BeCd5S2Te4 (P3m1)

BeCd5S2Te4 was derived from MgCd5S2Te4 (P3m1; itself made from CdTe by substitution) by replacing Mg by Be.

VASP relaxed the cell in PBEsol, with PBE PAW potentials (Be, S, Cd, Te), a 450 eV cutoff, Gaussian smearing of 0.02 eV. A copy was also relaxed with the hybrid HSE06 (VASP).

Computing times, on virtual CPUs of a shared Intel Xeon server
Method | k-points | One run
PBEsol (VASP) | 7×7×1 | not given
TASK (GPAW) | 7×7×1 | 2.7 min on 2 CPUs
Hartree-Fock (VASP) | 4×4×1 | not given
HSE06 (VASP) | 4×4×1 | not given
One run is the wall time to compute the 12-atom cell from scratch, at fixed geometry with those k-points, plus any analysis of its bands, orbitals and charges, which differs between methods. Semilocal runs correct the energies, forces and stresses of HSE06 (VASP) for a coarse k-mesh, and a single run's time leaves them out.

Spin-orbit coupling is left out of the properties listed below, though the crystal holds Te. The formation energy's elemental references include the S8 molecule. The HSE06 k-mesh is coarse, which can put its gap about 0.1 eV off.

data_BeCd5S2Te4
_symmetry_space_group_name_H-M 'P3m1'
_symmetry_Int_Tables_number 156
_cell_length_a 4.323
_cell_length_b 4.323
_cell_length_c 21.443
_cell_angle_alpha 90
_cell_angle_beta 90
_cell_angle_gamma 120
loop_
_atom_site_label
_atom_site_fract_x
_atom_site_fract_y
_atom_site_fract_z
Be1 0.3333 0.6667 0.3463
S1 0.3333 0.6667 0.4432
S2 0.6667 0.3333 0.9625
Cd1 0.3333 0.6667 0.9961
Cd2 0.6667 0.3333 0.1811
Cd3 0.6667 0.3333 0.477
Cd4 0.3333 0.6667 0.6618
Cd5 0.6667 0.3333 0.8455
Te1 0.3333 0.6667 0.1267
Te2 0.6667 0.3333 0.3112
Te3 0.6667 0.3333 0.6075
Te4 0.3333 0.6667 0.7911

Property | Method and value
Band gap (eV) | PBEsol gives 0.17, HSE06 gives 1.07
Formation energy (eV/atom) | PBEsol gives −0.409, HSE06 gives −0.576
Volume per atom (Å³) | PBEsol gives 28.92, HSE06 gives 29.77
Bulk modulus (GPa) | PBEsol gives 48

The PBEsol gap is so narrow that the bands may be crossed or inverted. Hartree-Fock typically makes a semiconductor's gap 5.9 eV too wide. Hartree-Fock in the program VASP disagrees on the band gap, giving 6.82 eV. TASK in the program GPAW disagrees on the band gap, giving 1.47 eV.

At 0 K, PBEsol finds no imaginary vibration at the zone centre.